Relaxed structures: LaPdInO4

Hydrostatic pressure was applied to LaPdInO4. The atoms and the lattice relaxed at each pressure.

LaPdInO4 (I4mm), at 4 GPa, relaxed in PBE (Quantum ESPRESSO):
{"group": "I4mm", "cell": {"a": 3.969, "c": 11.942}, "sites": [["In", "2a", 0, 0, 0.3437], ["La", "2a", 0, 0, 0.6513], ["O", "4b", 0, 0.5, 0.259], ["O", "4b", 0, 0.5, 0.4864], ["Pd", "2a", 0, 0, 0.0142]]}

LaPdInO4 (I4mm), at 8 GPa, relaxed in PBE (Quantum ESPRESSO):
{"group": "I4mm", "cell": {"a": 3.945, "c": 11.771}, "sites": [["In", "2a", 0, 0, 0.3442], ["La", "2a", 0, 0, 0.6505], ["O", "4b", 0, 0.5, 0.259], ["O", "4b", 0, 0.5, 0.4862], ["Pd", "2a", 0, 0, 0.0148]]}

LaPdInO4 (I4mm), at 16 GPa, relaxed in PBE (Quantum ESPRESSO):
{"group": "I4mm", "cell": {"a": 3.904, "c": 11.486}, "sites": [["In", "2a", 0, 0, 0.3451], ["La", "2a", 0, 0, 0.6493], ["O", "4b", 0, 0.5, 0.2591], ["O", "4b", 0, 0.5, 0.4858], ["Pd", "2a", 0, 0, 0.0159]]}
